Ba2Pt6Si (C2/m)

Ba2Pt6Si was built from Ca2Pt6Si (C2/m) by replacing Ca by Ba.

How was it computed?
The geometry is from PBEsol (420 eV cutoff) under symmetry constraints. Single-point runs followed with the hybrid HSE06. Values from the machine-learned potential PET-OMat-S and r2SCAN follow a separate relaxation.

Computing times, on virtual CPUs of a shared Intel Xeon server
Method | k-points | One run
PBEsol | 7×7×6 | 1.7 min on 1 CPU
r2SCAN | 7×7×6 | 2.1 min on 1 CPU
HSE06 | 7×7×6 | 2 min on 8 CPUs
HISS | 7×7×6 | 1.9 min on 8 CPUs
PET-OMat-S | n/a | under 1 s on 1 CPU
One run is the wall time to compute the 9-atom cell from scratch, at fixed geometry with those k-points, plus any analysis of its bands, orbitals and charges, which differs between methods.

HSE06 tends to make a metal's bands too wide and its moments too large, so a GGA is often nearer to measurement. The density of states is a broadened average over interpolated bands, and can be 20% or more from the value at the Fermi level itself.

Where are the atoms?
Monoclinic, C2/m (No. 12), with a = 9.912 Å, b = 5.760 Å, c = 6.247 Å, β = 104.7°
Si 2a (0, 0, 0)
Ba 4i (0.361, 0, 0.156)
Pt 4i (0.112, 0, 0.689), 8j (0.139, 0.250, 0.314)

What does the calculation predict?
Property | Method and value
Formation energy (eV/atom) | PBEsol gives −0.583, PET-OMat-S gives −0.545, r2SCAN gives −0.651
Volume per atom (Å³) | PBEsol gives 19.16, PET-OMat-S gives 20.34, r2SCAN gives 19.77
Bulk modulus (GPa) | PBEsol gives 135, PET-OMat-S gives 107
Density of states at E_F (states/eV per atom) | PBEsol gives 0.32, HSE06 gives 0.20, r2SCAN gives 0.28
Shear modulus (GPa) | PBEsol gives 45, PET-OMat-S gives 36
Debye temperature from elasticity (K) | PBEsol gives 223, PET-OMat-S gives 200
Highest phonon at Γ (cm⁻¹) | PBEsol gives 330, PET-OMat-S gives 313

It has no band gap in PBEsol, and the states at the Fermi level are mainly Pt d. It has none in HSE06 or HISS either.

What is known of its stability?
At 0 K, PBEsol finds no imaginary vibration at the zone centre.